Relaxed structures: Ge2Si

In Ge2Si, one Si atom in 8 was replaced by B, P or As. All runs used one cell of 24 atoms, in which the atoms and the lattice relaxed.

Ge2Si (P21/m), relaxed in PBE (GPAW):
{"group": "P2_1/m", "cell": {"a": 3.989, "b": 6.578, "c": 10.534, "beta": 100.9}, "sites": [["Ge", "4f", 0.0574, 0.0593, 0.1143], ["Ge", "4f", 0.2794, 0.5605, 0.5589], ["Si", "4f", 0.3888, 0.0688, 0.7781]]}

B substituting for Si in Ge2Si (P21/m), 1 in 8, relaxed in PBE (GPAW):
24
Lattice="-3.9257 0.0015 6.5192 -3.9271 0.0025 -6.52 -1.958 -10.2116 0.0005" pbc="T T T"
Ge -3.951 -1.218 -6.112
Si -3.904 -7.921 -3.691
Ge -5.892 -4.476 -3.694
Ge -3.745 -1.29 -3.59
Ge -5.865 -9.091 -2.88
Ge -3.893 -5.651 -2.86
Si -5.892 -2.233 -2.84
Si -1.964 -2.241 -0.705
Si -5.892 -2.253 -0.488
Ge -5.886 -9.074 -0.386
Ge -7.833 -5.698 -0.395
Ge -3.943 -5.699 -0.388
Ge -1.959 -4.437 0.347
Ge -3.902 -1.22 0.404
Si -3.921 -7.956 0.456
Si -7.845 -7.947 0.461
Ge -5.888 -4.452 0.481
Si -3.932 -7.973 2.821
Ge -4.107 -1.301 2.927
Ge -5.884 -4.241 2.97
Ge -5.901 -9.119 3.644
Ge -3.958 -5.683 3.651
B -5.89 -2.242 3.725
Ge -5.881 -9.074 6.137

P substituting for Si in Ge2Si (P21/m), 1 in 8, relaxed in PBE (GPAW):
24
Lattice="-4.046 -0.0035 6.5301 -4.0465 0.0076 -6.5304 -2.0178 -10.2981 0.0087" pbc="T T T"
Si -4.028 -8.005 -3.704
Ge -6.064 -4.543 -3.684
Ge -4.092 -1.178 -3.645
Ge -6.055 -9.091 -2.877
Ge -4.062 -5.732 -2.85
Si -6.071 -2.3 -2.797
Si -2.023 -2.284 -0.482
Ge -6.063 -9.106 -0.371
Ge -2.02 -9.103 -0.359
Ge -8.071 -5.751 -0.373
Ge -4.061 -5.751 -0.362
Si -6.072 -2.273 -0.438
Ge -4.043 -1.185 0.347
Ge -2.017 -4.559 0.35
Ge -6.069 -4.527 0.419
Ge -8.097 -1.179 0.357
Si -8.081 -8.019 0.453
Si -4.047 -8.025 0.46
Si -4.054 -8.04 2.832
Ge -6.063 -4.554 2.913
Ge -4.001 -1.193 2.876
Ge -6.075 -9.117 3.669
Ge -4.02 -5.755 3.668
P -6.073 -2.257 3.696

As substituting for Si in Ge2Si (P21/m), 1 in 8, relaxed in PBE (GPAW):
24
Lattice="-4.0558 -0.0068 6.5628 -4.0546 0.0061 -6.5619 -2.0286 -10.3467 0.0105" pbc="T T T"
Ge -4.064 -1.17 -6.2
Si -4.048 -8.057 -3.726
Ge -6.079 -4.569 -3.679
Ge -4.157 -1.146 -3.683
Ge -6.085 -9.127 -2.888
Ge -4.077 -5.788 -2.865
Si -6.08 -2.312 -2.797
Ge -6.082 -9.146 -0.377
Ge -2.029 -9.141 -0.367
Ge -8.104 -5.788 -0.379
Ge -4.063 -5.785 -0.372
Si -6.084 -2.286 -0.422
Si -2.03 -2.305 -0.407
Ge -6.087 -4.569 0.395
Ge -2.026 -4.59 0.383
Ge -4.049 -1.177 0.36
Si -8.105 -8.061 0.456
Si -4.06 -8.062 0.46
Si -4.061 -8.064 2.838
Ge -6.086 -4.658 2.885
Ge -3.955 -1.153 2.879
Ge -6.08 -9.136 3.687
Ge -4.034 -5.793 3.688
As -6.089 -2.28 3.706
